Crystal record: FeRh4Zn2Sn (P4/mmm)

FeRh4Zn2Sn was built from FeIr4Zn2Sn (P4/mmm) by replacing Ir by Rh.

VASP relaxed the cell in PBEsol, with PBE PAW potentials (Fe, Zn, Rh_pv, Sn_d), a 450 eV cutoff, Gaussian smearing of 0.1 eV. That geometry also served for the hybrid HSE06 (our DFT code). A copy was also relaxed with the machine-learned potential MACE-MPA-0.

Computing times, on virtual CPUs of a shared AMD EPYC server
Method | k-points | One run
PBEsol (VASP) | 9×9×6 | not given
v2-sregTM (VASP) | 9×9×6 | not given
r2SCAN (our DFT code) | 9×9×6 | 2 min on 2 CPUs
HSE06 (our DFT code) | 7×7×5 | 56 s on 8 CPUs
MACE-MPA-0 | n/a | under 1 s on 1 CPU
PBEsol+DMFT (w2dynamics) | 10×10×8 | not given
One run is the wall time to compute the 8-atom cell from scratch, at fixed geometry with those k-points, plus any analysis of its bands, orbitals and charges, which differs between methods. DMFT's k-points and times are for primitive cells, which can have fewer atoms, and one run covers its bands and all the iterations of its loop.

The anisotropy is the energy with the spins across an axis, as a mean over such directions, less that with them along it. Here that axis is the crystal's main axis of symmetry. It is the spin-orbit part alone, with no dipolar or shape energy, for a perfectly ordered crystal at 0 K, from the magnetic force theorem on a finer k-mesh than the one listed (in the first method, 15×15×11). In tests on 17 metals, PBEsol gave the measured sign for 16, but came within a factor of two for only 10. HSE06 tends to make a metal's bands too wide and its moments too large, so a GGA is often nearer to measurement. Bulk FeRh4Zn2Sn was computed with parallel spins. At its relaxed geometry under PBEsol, the lower of two antiparallel starts ends about 40 meV per magnetic atom higher, and no other order was tried.

The crystal is tetragonal (P4/mmm). Its primitive cell in POSCAR format:
FeRh4Zn2Sn
1.0
4.2808 0 0
0 4.2808 0
0 0 6.0635
Fe Zn Sn Rh
1 2 1 4
Direct
0 0 0
0 0 0.5
0.5 0.5 0
0.5 0.5 0.5
0 0.5 0.2418
0 0.5 0.7582
0.5 0 0.2418
0.5 0 0.7582

At 0 K, PBEsol in our DFT code finds no imaginary vibration at the zone centre.

Method | Formation energy (eV/atom) | Spin moment per atom (μB) | Volume per atom (Å³) | Magnetocrystalline anisotropy (positive for an easy axis), in meV/atom
PBEsol | −0.369 | 0.55 | 13.89 | −0.072
HSE06 | n/a | 0.59 | n/a | n/a
MACE-MPA-0 | −0.378 | n/a | 14.53 | n/a

It has no band gap in PBEsol, and the states at the Fermi level are mainly Rh d and Fe d. It has none in HSE06 either. Dynamical mean-field theory (PBEsol+DMFT in w2dynamics; U = 6.6 eV and J = 0.82 eV on Fe d; U = 4.5 eV and J = 0.67 eV on Rh d) describes the paramagnet at 600 K. Such results depend on U and J. The paramagnet is a bad metal, in which d electrons of Fe scatter too strongly to form quasiparticles, so it has no mass enhancement. It has unscreened d moments of up to 3.0 μB.